Relaxed structures: Pd3Sn

In Pd3Sn, every Sn atom was replaced by Mg or Au. Each began in the structure of Pd3Sn, and the atoms and the lattice relaxed within its symmetry.

Pd3Sn (Pm-3m), relaxed in RPBE (GPAW):
{"group": "Pm-3m", "cell": {"a": 4.074}, "sites": [["Pd", "3c", 0, 0.5, 0.5], ["Sn", "1a", 0, 0, 0]]}

Pd3Sn (Pm-3m), relaxed in LDA (SIESTA):
{"group": "Pm-3m", "cell": {"a": 3.947}, "sites": [["Pd", "3c", 0, 0.5, 0.5], ["Sn", "1a", 0, 0, 0]]}

Pd3Au (Pm-3m), relaxed in RPBE (GPAW):
{"group": "Pm-3m", "cell": {"a": 4.039}, "sites": [["Au", "1a", 0, 0, 0], ["Pd", "3c", 0, 0.5, 0.5]]}

Pd3Au (Pm-3m), relaxed in LDA (SIESTA):
{"group": "Pm-3m", "cell": {"a": 3.89}, "sites": [["Au", "1a", 0, 0, 0], ["Pd", "3c", 0, 0.5, 0.5]]}
